Crystal record: B3GaN4 (P3m1)

B3GaN4 was built from In3GaP4 (P3m1; itself made from InP by substitution) by replacing In by B, then replacing P by N.

How was it computed?
We optimised the atoms and lattice with plane-wave r2SCAN in our DFT code, keeping the symmetry. We then ran the hybrid HSE06 (VASP) on the result. For comparison we relaxed it with PBEsol (our DFT code).

Computing times, on virtual CPUs of a shared Intel Xeon server
Method | k-points | One run
r2SCAN (our DFT code) | 11×11×3 | 47 s on 1 CPU
r2SCAN (VASP) | 11×11×3 | not given
PBEsol (our DFT code) | 11×11×3 | 34 s on 1 CPU
MGGAC (VASP) | 11×11×3 | not given
r2SCAN+D4 (VASP) | 11×11×3 | not given
HSE06 (VASP) | 12×12×4 | not given
RPA@r2SCAN (VASP) | n/a | not given
One run is the wall time to compute the 8-atom cell from scratch, at fixed geometry with those k-points, plus any analysis of its bands, orbitals and charges, which differs between methods. HSE06 (VASP) takes its exact exchange from every second k-point along each axis. The RPA's time for a cell covers about twenty starts of its program, on the primitive cell and several k-meshes, which count as one run.

The hardness isn't simulated, but is estimated as 0.151 times the shear modulus, by Teter's empirical rule. In tests on known covalent crystals, that was typically within 20% of the measured hardness, and at times 50% off. It leaves out the hardening of real samples by alloying, dopants and other defects.

Where are the atoms?
The crystal is trigonal (P3m1). Its primitive cell in POSCAR format:
B3GaN4
1.0
2.7067 0 0
-1.3534 2.3441 0
0 0 9.0494
N Ga B
4 1 3
Direct
0.6667 0.3333 0.4445
0.3333 0.6667 0.2152
0.6667 0.3333 0.9014
0.3333 0.6667 0.6751
0.3333 0.6667 0.0017
0.6667 0.3333 0.2729
0.6667 0.3333 0.7349
0.3333 0.6667 0.5043

What does the calculation predict?
Property | r2SCAN | HSE06 | PBEsol
Band gap (eV) | 3.62 | 4.45 | 2.94
Formation energy (eV/atom) | −0.793 | n/a | −0.813
Volume per atom (Å³) | 7.18 | n/a | 7.14
Bulk modulus (GPa) | n/a | n/a | 303
Vickers hardness estimate (GPa) | n/a | n/a | 35.2

In r2SCAN the gap is direct; the valence edge is mainly N p. The tight-binding model GFN1-xTB disagrees on the band gap, giving 0.93 eV. The machine-learned potential SevenNet-0 disagrees on the Vickers hardness estimate, giving 22.8 GPa.

What is known of its stability?
At 0 K, r2SCAN finds no imaginary vibration at the zone centre. The RPA's numerical error is about 5 meV per atom in a crystal with a clear gap and 15 in one without, or at times three times that, so it doesn't resolve smaller differences. In RPA@r2SCAN (VASP), at the r2SCAN geometry, this crystal's formation energy from the elements is −0.770 eV/atom.